Computed properties of BaMg2Au (R3m)

The starting structure is a calculated one from the Alexandria database (agm003188321).

r2SCAN: meta-GGA DFT (our DFT code), gave the structure
HSE06: hybrid DFT (our DFT code), at the r2SCAN geometry
PBEsol: plane-wave DFT (our DFT code), relaxed for itself
PET-OMAD-S: machine-learned potential, relaxed for itself

Computing times, on virtual CPUs of a shared AMD EPYC server
Method | k-points | One run
r2SCAN (our DFT code) | 9×9×9 | 88 s on 1 CPU
r2SCAN (VASP) | 9×9×9 | not given
PBEsol (our DFT code) | 9×9×9 | 54 s on 1 CPU
r2SCAN+SOC (our DFT code) | 9×9×9 | 2.6 min on 1 CPU
HSE06 (our DFT code) | 9×9×9 | 80 s on 8 CPUs
HISS (our DFT code) | 9×9×9 | 82 s on 8 CPUs
PET-OMAD-S | n/a | under 1 s on 1 CPU
One run is the wall time to compute the 4-atom cell from scratch, at fixed geometry with those k-points, plus any analysis of its bands, orbitals and charges, which differs between methods.

HSE06 tends to make a metal's bands too wide and its moments too large, so a GGA is often nearer to measurement. The density of states is a broadened average over interpolated bands, and can be 20% or more from the value at the Fermi level itself.

data_BaMg2Au
_symmetry_space_group_name_H-M 'R3m'
_symmetry_Int_Tables_number 160
_cell_length_a 4.83
_cell_length_b 4.83
_cell_length_c 17.999
_cell_angle_alpha 90
_cell_angle_beta 90
_cell_angle_gamma 120
loop_
_atom_site_label
_atom_site_fract_x
_atom_site_fract_y
_atom_site_fract_z
Mg1 0 0 0.807
Mg2 0 0 0.523
Ba1 0 0 0.0005
Au1 0 0 0.187

Property | Method and value
Formation energy (eV/atom) | r2SCAN gives −0.407, PBEsol gives −0.376, PET-OMAD-S gives −0.345
Volume per atom (Å³) | r2SCAN gives 30.30, PBEsol gives 28.99, PET-OMAD-S gives 29.02
Bulk modulus (GPa) | PBEsol gives 32, PET-OMAD-S gives 29
Density of states at E_F (states/eV per atom) | r2SCAN gives 0.61, HSE06 gives 0.53, PBEsol gives 0.63
Shear modulus (GPa) | PBEsol gives 13, PET-OMAD-S gives 11
Debye temperature from elasticity (K) | PBEsol gives 169, PET-OMAD-S gives 155

It has no band gap in r2SCAN. It has none in HSE06 or HISS either. OFR2 in the program VASP has no result, as it failed a test of convergence.

A sample of this composition has been made, with a cell that fits Cmcm (Reimann et al., 2022).

At 0 K, PBEsol finds no imaginary vibration at the zone centre.